Relaxed structures: Ga6AsN5

Biaxial strain was applied to Ga6AsN5 in the (0001) plane. Positive strain is tensile. Indices refer to the conventional cell of the ordered crystal (P31m). The atoms and the rest of the lattice relaxed, so that the only stress is the imposed one.

Ga6AsN5 (P31m), -0.8% biaxial strain in the (0001) plane, relaxed in PBE (VASP):
{"group": "P31m", "cell": {"a": 5.769, "c": 5.479}, "sites": [["As", "1a", 0, 0, 0.8709], ["Ga", "1a", 0, 0, 0.4343], ["Ga", "2b", "1/3", "2/3", 0.5105], ["Ga", "3c", 0, 0.3845, 0.0146], ["N", "2b", "1/3", "2/3", 0.8763], ["N", "3c", 0, 0.3513, 0.3758]]}

Ga6AsN5 (P31m), +0.8% biaxial strain in the (0001) plane, relaxed in PBE (VASP):
{"group": "P31m", "cell": {"a": 5.862, "c": 5.44}, "sites": [["As", "1a", 0, 0, 0.8742], ["Ga", "1a", 0, 0, 0.4332], ["Ga", "2b", "1/3", "2/3", 0.5088], ["Ga", "3c", 0, 0.3848, 0.0128], ["N", "2b", "1/3", "2/3", 0.878], ["N", "3c", 0, 0.352, 0.3769]]}

Ga6AsN5 (P31m), +1.6% biaxial strain in the (0001) plane, relaxed in PBE (VASP):
{"group": "P31m", "cell": {"a": 5.909, "c": 5.42}, "sites": [["As", "1a", 0, 0, 0.876], ["Ga", "1a", 0, 0, 0.4326], ["Ga", "2b", "1/3", "2/3", 0.5079], ["Ga", "3c", 0, 0.385, 0.0119], ["N", "2b", "1/3", "2/3", 0.8787], ["N", "3c", 0, 0.3525, 0.3775]]}

Ga6AsN5 (P31m), +1.6% biaxial strain in the (0001) plane, other dimensions held, relaxed in PBE (VASP):
{"group": "P31m", "cell": {"a": 5.909, "c": 5.46}, "sites": [["As", "1a", 0, 0, 0.8753], ["Ga", "1a", 0, 0, 0.4338], ["Ga", "2b", "1/3", "2/3", 0.5083], ["Ga", "3c", 0, 0.3847, 0.0124], ["N", "2b", "1/3", "2/3", 0.8784], ["N", "3c", 0, 0.3523, 0.3768]]}
